Relaxed structures: Mg2PdNi

In Mg2PdNi, every Mg atom was replaced by Zn or In. Each began in the structure of Mg2PdNi, and the atoms and the lattice relaxed within its symmetry.

Mg2PdNi (P4/mmm), relaxed in AM05 (VASP):
{"group": "P4/mmm", "cell": {"a": 4.197, "c": 3.334}, "sites": [["Mg", "2e", 0, 0.5, 0.5], ["Ni", "1a", 0, 0, 0], ["Pd", "1c", 0.5, 0.5, 0]]}

Mg2PdNi (P4/mmm), relaxed in vdW-DF2 (VASP) (doubtful: it relaxed to a cell whose proportions differ from the given one's by over 8%):
{"group": "P4/mmm", "cell": {"a": 4.454, "c": 3.221}, "sites": [["Mg", "2e", 0, 0.5, 0.5], ["Ni", "1a", 0, 0, 0], ["Pd", "1c", 0.5, 0.5, 0]]}

Mg2PdNi (P4/mmm), relaxed in HISS (our DFT code):
{"group": "P4/mmm", "cell": {"a": 4.225, "c": 3.308}, "sites": [["Mg", "2e", 0, 0.5, 0.5], ["Ni", "1a", 0, 0, 0], ["Pd", "1c", 0.5, 0.5, 0]]}

Zn2PdNi (P4/mmm), relaxed in r2SCAN (our DFT code):
{"group": "P4/mmm", "cell": {"a": 3.936, "c": 3.313}, "sites": [["Ni", "1a", 0, 0, 0], ["Pd", "1c", 0.5, 0.5, 0], ["Zn", "2e", 0, 0.5, 0.5]]}

Zn2PdNi (P4/mmm), relaxed in PBEsol (our DFT code):
{"group": "P4/mmm", "cell": {"a": 3.893, "c": 3.344}, "sites": [["Ni", "1a", 0, 0, 0], ["Pd", "1c", 0.5, 0.5, 0], ["Zn", "2e", 0, 0.5, 0.5]]}

Zn2PdNi (P4/mmm), relaxed in vdW-DF2 (VASP):
{"group": "P4/mmm", "cell": {"a": 4.067, "c": 3.554}, "sites": [["Ni", "1a", 0, 0, 0], ["Pd", "1c", 0.5, 0.5, 0], ["Zn", "2e", 0, 0.5, 0.5]]}

Zn2PdNi (P4/mmm), relaxed in HSE06 (our DFT code):
{"group": "P4/mmm", "cell": {"a": 3.978, "c": 3.304}, "sites": [["Ni", "1a", 0, 0, 0], ["Pd", "1c", 0.5, 0.5, 0], ["Zn", "2e", 0, 0.5, 0.5]]}

Zn2PdNi (P4/mmm), relaxed in HISS (our DFT code):
{"group": "P4/mmm", "cell": {"a": 3.972, "c": 3.281}, "sites": [["Ni", "1a", 0, 0, 0], ["Pd", "1c", 0.5, 0.5, 0], ["Zn", "2e", 0, 0.5, 0.5]]}

In2PdNi (P4/mmm), relaxed in r2SCAN (our DFT code):
{"group": "P4/mmm", "cell": {"a": 4.543, "c": 3.175}, "sites": [["In", "2e", 0, 0.5, 0.5], ["Ni", "1a", 0, 0, 0], ["Pd", "1c", 0.5, 0.5, 0]]}

In2PdNi (P4/mmm), relaxed in PBEsol (our DFT code):
{"group": "P4/mmm", "cell": {"a": 4.51, "c": 3.17}, "sites": [["In", "2e", 0, 0.5, 0.5], ["Ni", "1a", 0, 0, 0], ["Pd", "1c", 0.5, 0.5, 0]]}

In2PdNi (P4/mmm), relaxed in AM05 (VASP):
{"group": "P4/mmm", "cell": {"a": 4.511, "c": 3.165}, "sites": [["In", "2e", 0, 0.5, 0.5], ["Ni", "1a", 0, 0, 0], ["Pd", "1c", 0.5, 0.5, 0]]}

In2PdNi (P4/mmm), relaxed in vdW-DF2 (VASP):
{"group": "P4/mmm", "cell": {"a": 4.756, "c": 3.355}, "sites": [["In", "2e", 0, 0.5, 0.5], ["Ni", "1a", 0, 0, 0], ["Pd", "1c", 0.5, 0.5, 0]]}

In2PdNi (P4/mmm), relaxed in HSE06 (our DFT code):
{"group": "P4/mmm", "cell": {"a": 4.525, "c": 3.203}, "sites": [["In", "2e", 0, 0.5, 0.5], ["Ni", "1a", 0, 0, 0], ["Pd", "1c", 0.5, 0.5, 0]]}

In2PdNi (P4/mmm), relaxed in HISS (our DFT code):
{"group": "P4/mmm", "cell": {"a": 4.497, "c": 3.2}, "sites": [["In", "2e", 0, 0.5, 0.5], ["Ni", "1a", 0, 0, 0], ["Pd", "1c", 0.5, 0.5, 0]]}

In2PdNi (P4/mmm), held on the lattice of Mg2PdNi, spin-polarized, relaxed in r2SCAN (our DFT code):
{"group": "P4/mmm", "cell": {"a": 4.219, "c": 3.314}, "sites": [["In", "2e", 0, 0.5, 0.5], ["Ni", "1a", 0, 0, 0], ["Pd", "1c", 0.5, 0.5, 0]]}

In2PdNi (P4/mmm), held on the lattice of Mg2PdNi, spin-polarized, relaxed in PBEsol (our DFT code):
{"group": "P4/mmm", "cell": {"a": 4.187, "c": 3.336}, "sites": [["In", "2e", 0, 0.5, 0.5], ["Ni", "1a", 0, 0, 0], ["Pd", "1c", 0.5, 0.5, 0]]}

In2PdNi (P4/mmm), held on the lattice of Mg2PdNi, spin-polarized, relaxed in vdW-DF2 (VASP) (doubtful: it relaxed to a cell whose proportions differ from the given one's by over 8%):
{"group": "P4/mmm", "cell": {"a": 4.452, "c": 3.221}, "sites": [["In", "2e", 0, 0.5, 0.5], ["Ni", "1a", 0, 0, 0], ["Pd", "1c", 0.5, 0.5, 0]]}
